K2Cd2STe2 (C2/m)

The starting structure is a calculated one from the Alexandria database (agm004556312).

How was it computed?
Our DFT code relaxed the cell in r2SCAN, with our DFT code's soft PAW datasets, plane waves to 500 eV, Gaussian smearing of 0.02 eV. That geometry also served for G0W0@r2SCAN (VASP). A copy was also relaxed with PBEsol (our DFT code).

Computing times, on virtual CPUs of a shared AMD EPYC server
Method | k-points | One run
r2SCAN (our DFT code) | 6×6×6 | 1.7 min on 1 CPU
PBEsol (our DFT code) | 6×6×6 | 68 s on 1 CPU
r2SCAN+D4 (our DFT code) | 6×6×6 | 49 s on 1 CPU
TASK (GPAW) | 6×6×6 | not given
HSE06 (our DFT code) | 4×4×4 | 60 s on 2 CPUs
N12-SX (VASP) | 4×4×4 | not given
G0W0@r2SCAN (VASP) | 3×3×3 | not given
One run is the wall time to compute the 7-atom cell from scratch, at fixed geometry with those k-points, plus any analysis of its bands, orbitals and charges, which differs between methods.

The G0W0@r2SCAN gap is rough, as its basis and k-mesh aren't fully converged. Spin-orbit coupling is left out of the properties listed below, though the crystal holds Te. The formation energy's elemental references include the S8 molecule.

Where are the atoms?
The crystal is monoclinic, C2/m (No. 12), with a = 14.686 Å, b = 4.556 Å, c = 8.260 Å, β = 121.8°. Its sites are S 2a (0, 0, 0); K 4i (0.5578, 0, 0.304); Cd 4i (0.1885, 0, 0.077); Te 4i (0.1849, 0, 0.717). Cd has 1 S at 2.49 and 3 Te at 2.87 to 2.94 Å.

What does the calculation predict?
Property | Method and value
Band gap (eV) | r2SCAN gives 2.04, G0W0@r2SCAN gives 2.78, PBEsol gives 1.51
Formation energy (eV/atom) | r2SCAN gives −0.979, PBEsol gives −0.777
Volume per atom (Å³) | r2SCAN gives 33.55, PBEsol gives 32.46
Mean static permittivity | r2SCAN gives 11.4, PBEsol gives 12.7
Bulk modulus (GPa) | PBEsol gives 19
Harmonic-mean electron mass (m_e) | r2SCAN gives 0.218, PBEsol gives 0.180

In r2SCAN the gap is direct; the valence edge is mainly Te p and S p. TASK in the program GPAW disagrees on the harmonic-mean electron mass, giving 0.419 m_e. evGW@r2SCAN in the program VASP has no result, as its cycles of GW didn't settle.

What is known of its stability?
At 0 K, r2SCAN finds no imaginary vibration at the zone centre.